Relaxed structures: Si2CGe

Biaxial strain was applied to Si2CGe in the (0001) plane. Positive strain is tensile. Indices refer to the conventional cell of the ordered crystal (P3m1). The atoms and the rest of the lattice relaxed, so that the only stress is the imposed one.

Si2CGe (P3m1), +1% biaxial strain in the (0001) plane, relaxed in PBEsol (GPAW):
{"group": "P3m1", "cell": {"a": 3.526, "c": 5.925}, "sites": [["C", "1a", 0, 0, 0.4272], ["Ge", "1b", "1/3", "2/3", 0.531], ["Si", "1a", 0, 0, 0.1042], ["Si", "1b", "1/3", "2/3", 0.9376]]}

Si2CGe (P3m1), +2% biaxial strain in the (0001) plane, relaxed in PBEsol (GPAW):
{"group": "P3m1", "cell": {"a": 3.56, "c": 5.904}, "sites": [["C", "1a", 0, 0, 0.4272], ["Ge", "1b", "1/3", "2/3", 0.5309], ["Si", "1a", 0, 0, 0.1028], ["Si", "1b", "1/3", "2/3", 0.9391]]}

Si2CGe (P3m1), +3% biaxial strain in the (0001) plane, relaxed in PBEsol (GPAW):
{"group": "P3m1", "cell": {"a": 3.595, "c": 5.886}, "sites": [["C", "1a", 0, 0, 0.4272], ["Ge", "1b", "1/3", "2/3", 0.5309], ["Si", "1a", 0, 0, 0.1014], ["Si", "1b", "1/3", "2/3", 0.9405]]}

Si2CGe (P3m1), +3% biaxial strain in the (0001) plane, other dimensions held, relaxed in PBEsol (GPAW):
{"group": "P3m1", "cell": {"a": 3.595, "c": 5.947}, "sites": [["C", "1a", 0, 0, 0.4262], ["Ge", "1b", "1/3", "2/3", 0.5311], ["Si", "1a", 0, 0, 0.1022], ["Si", "1b", "1/3", "2/3", 0.9405]]}
